Crystal record: Sc3Co6ZnIn2 (C2/m)

Sc3Co6ZnIn2 was built from ScCo2In (P4/mmm) by replacing 33.3% of the In by Cd in an ordered pattern, then replacing Cd by Zn.

The DFT code relaxed the cell in r2SCAN, with the DFT code's soft PAW datasets, plane waves to 500 eV, Gaussian smearing of 0.1 eV. A copy was also relaxed with the hybrid HSE06 and PBEsol.

Computing times, on virtual CPUs of a shared AMD EPYC server
Method | k-points | One run
r2SCAN | 6×6×5 | 1.8 min on 1 CPU
PBEsol | 6×6×5 | 75 s on 1 CPU
r2SCAN+rVV10 | 6×6×5 | 79 s on 1 CPU
HSE06 | 6×6×5 | 2.2 min on 8 CPUs
HISS+SOC | 6×6×5 | 14 min on 16 CPUs
One run is the wall time to compute the 12-atom cell from scratch, at fixed geometry with those k-points, plus any analysis of its bands, orbitals and charges, which differs between methods.

The properties listed below are for a state with no moment on Co. HSE06 tends to make a metal's bands too wide and its moments too large, so a GGA is often nearer to measurement. The density of states is a broadened average over interpolated bands, and can be 20% or more from the value at the Fermi level itself.

The crystal is monoclinic (C2/m). Its primitive cell in extended XYZ format, in Å:
12
Lattice="4.2079 0.0012 3.1865 0.0012 4.2079 3.1865 -4.1961 -4.1961 3.1698" pbc="T T T"
Sc -4.161 -4.161 3.164
Sc -0.031 -0.031 3.187
Sc 0.009 0.009 6.362
Co -4.144 -2.091 4.737
Co -0.047 2.107 4.801
Co 0.008 -2.095 4.769
Co -2.091 -4.144 4.737
Co 2.107 -0.047 4.801
Co -2.095 0.008 4.769
Zn -2.096 -2.096 3.175
In 2.099 2.099 3.197
In 2.115 2.115 6.357

Formation energy (eV/atom): r2SCAN gives −0.087, HSE06 gives 0.035, PBEsol gives −0.214
Volume per atom (Å³): r2SCAN gives 14.05, HSE06 gives 14.06, PBEsol gives 13.78
Bulk modulus (GPa): PBEsol gives 148
Density of states within 0.4 eV of E_F (states/eV per atom): r2SCAN gives 0.60, HSE06 gives 0.29, PBEsol gives 0.86
Shear modulus (GPa): PBEsol gives 64
Debye temperature from elasticity (K): PBEsol gives 397

It has no band gap in r2SCAN, and the states at the Fermi level are mainly Co d. It has none in HSE06 or HISS+SOC either.

At 0 K, r2SCAN finds no imaginary vibration at the zone centre.